Relaxed structures: Ga3TeSeS

Biaxial strain was applied to a sheet of Ga3TeSeS in its plane. Positive strain is tensile. Only the atoms relaxed in the strained cells.

A sheet of Ga3TeSeS, +0.75% biaxial strain in its plane, relaxed in r2SCAN (VASP):
12
Lattice="10.1281 -0.0046 0 -0.7323 3.786 0 0 0 18.2363" pbc="T T F"
Te 0.131 0.025 6.532
Se 6.542 1.266 6.803
S 3.064 2.556 6.869
Ga 2.414 0.467 7.835
Ga 8.728 1.688 7.887
Ga 5.112 2.953 7.93
Ga 2.354 0.455 10.277
Ga 8.837 1.709 10.327
Ga 5.055 2.942 10.365
S 2.941 2.533 11.3
Se 0.203 0.039 11.402
Te 6.589 1.275 11.71

A sheet of Ga3TeSeS, +0.75% biaxial strain in its plane, relaxed in LDA (GPAW):
12
Lattice="9.9739 -0.0041 0 -0.721 3.7275 0 0 0 18.2363" pbc="T T F"
Te 0.128 0.025 6.551
Se 6.449 1.247 6.792
S 3.01 2.516 6.86
Ga 2.369 0.458 7.853
Ga 8.598 1.663 7.905
Ga 5.041 2.909 7.936
Ga 2.317 0.448 10.267
Ga 8.698 1.682 10.315
Ga 4.986 2.898 10.344
S 2.898 2.494 11.314
Se 0.194 0.038 11.408
Te 6.491 1.256 11.692

A sheet of Ga3TeSeS, +1.5% biaxial strain in its plane, relaxed in r2SCAN (VASP):
12
Lattice="10.2035 -0.0047 0 -0.7378 3.8141 0 0 0 18.2363" pbc="T T F"
Te 0.133 0.026 6.545
Se 6.59 1.275 6.816
S 3.084 2.575 6.881
Ga 2.433 0.471 7.837
Ga 8.792 1.701 7.885
Ga 5.146 2.974 7.929
Ga 2.373 0.459 10.28
Ga 8.907 1.723 10.325
Ga 5.091 2.963 10.364
S 2.965 2.552 11.29
Se 0.206 0.04 11.389
Te 6.639 1.284 11.694

A sheet of Ga3TeSeS, +1.5% biaxial strain in its plane, relaxed in LDA (GPAW):
12
Lattice="10.0482 -0.0042 0 -0.7264 3.7552 0 0 0 18.2363" pbc="T T F"
Te 0.131 0.025 6.566
Se 6.496 1.256 6.806
S 3.033 2.535 6.871
Ga 2.391 0.463 7.854
Ga 8.661 1.675 7.903
Ga 5.076 2.93 7.936
Ga 2.336 0.452 10.269
Ga 8.764 1.695 10.313
Ga 5.019 2.919 10.345
S 2.92 2.513 11.303
Se 0.196 0.038 11.392
Te 6.539 1.265 11.676

A sheet of Ga3TeSeS, +3% biaxial strain in its plane, relaxed in r2SCAN (VASP):
12
Lattice="10.3543 -0.0048 0 -0.7487 3.8705 0 0 0 18.2363" pbc="T T F"
Te 0.136 0.026 6.571
Se 6.688 1.294 6.844
S 3.13 2.613 6.903
Ga 2.473 0.478 7.836
Ga 8.921 1.726 7.881
Ga 5.217 3.017 7.931
Ga 2.409 0.466 10.283
Ga 9.044 1.749 10.322
Ga 5.158 3.005 10.368
S 3.009 2.59 11.269
Se 0.211 0.041 11.363
Te 6.736 1.303 11.665

A sheet of Ga3TeSeS, +3% biaxial strain in its plane, relaxed in LDA (GPAW):
12
Lattice="10.1967 -0.0042 0 -0.7371 3.8107 0 0 0 18.2363" pbc="T T F"
Te 0.136 0.026 6.596
Se 6.59 1.275 6.834
S 3.077 2.572 6.896
Ga 2.434 0.471 7.855
Ga 8.785 1.699 7.898
Ga 5.146 2.972 7.937
Ga 2.374 0.459 10.274
Ga 8.897 1.721 10.309
Ga 5.087 2.961 10.347
S 2.963 2.55 11.281
Se 0.2 0.039 11.362
Te 6.634 1.283 11.646
